Relaxed structures: TiNbC2

In TiNbC2, every C atom was replaced by B or Si. Each began in the structure of TiNbC2, and the atoms and the lattice relaxed within its symmetry.

TiNbC2 (P4/mmm), relaxed in r2SCAN (VASP):
{"group": "P4/mmm", "cell": {"a": 3.138, "c": 4.409}, "sites": [["C", "1b", 0, 0, 0.5], ["C", "1c", 0.5, 0.5, 0], ["Nb", "1a", 0, 0, 0], ["Ti", "1d", 0.5, 0.5, 0.5]]}

TiNbB2 (P4/mmm), relaxed in PBE (VASP):
{"group": "P4/mmm", "cell": {"a": 3.235, "c": 4.566}, "sites": [["B", "1b", 0, 0, 0.5], ["B", "1c", 0.5, 0.5, 0], ["Nb", "1a", 0, 0, 0], ["Ti", "1d", 0.5, 0.5, 0.5]]}

TiNbB2 (P4/mmm), relaxed in LDA (SIESTA):
{"group": "P4/mmm", "cell": {"a": 3.19, "c": 4.501}, "sites": [["B", "1b", 0, 0, 0.5], ["B", "1c", 0.5, 0.5, 0], ["Nb", "1a", 0, 0, 0], ["Ti", "1d", 0.5, 0.5, 0.5]]}

TiNbSi2 (P4/mmm), relaxed in r2SCAN (VASP):
{"group": "P4/mmm", "cell": {"a": 3.623, "c": 5.116}, "sites": [["Nb", "1a", 0, 0, 0], ["Si", "1b", 0, 0, 0.5], ["Si", "1c", 0.5, 0.5, 0], ["Ti", "1d", 0.5, 0.5, 0.5]]}

TiNbSi2 (P4/mmm), relaxed in LDA (SIESTA):
{"group": "P4/mmm", "cell": {"a": 3.563, "c": 5.035}, "sites": [["Nb", "1a", 0, 0, 0], ["Si", "1b", 0, 0, 0.5], ["Si", "1c", 0.5, 0.5, 0], ["Ti", "1d", 0.5, 0.5, 0.5]]}

TiNbB2 (P4/mmm), held on the lattice of TiNbC2, relaxed in PBE (VASP):
{"group": "P4/mmm", "cell": {"a": 3.128, "c": 4.398}, "sites": [["B", "1b", 0, 0, 0.5], ["B", "1c", 0.5, 0.5, 0], ["Nb", "1a", 0, 0, 0], ["Ti", "1d", 0.5, 0.5, 0.5]]}

TiNbB2 (P4/mmm), held on the lattice of TiNbC2, relaxed in LDA (SIESTA):
{"group": "P4/mmm", "cell": {"a": 3.087, "c": 4.348}, "sites": [["B", "1b", 0, 0, 0.5], ["B", "1c", 0.5, 0.5, 0], ["Nb", "1a", 0, 0, 0], ["Ti", "1d", 0.5, 0.5, 0.5]]}
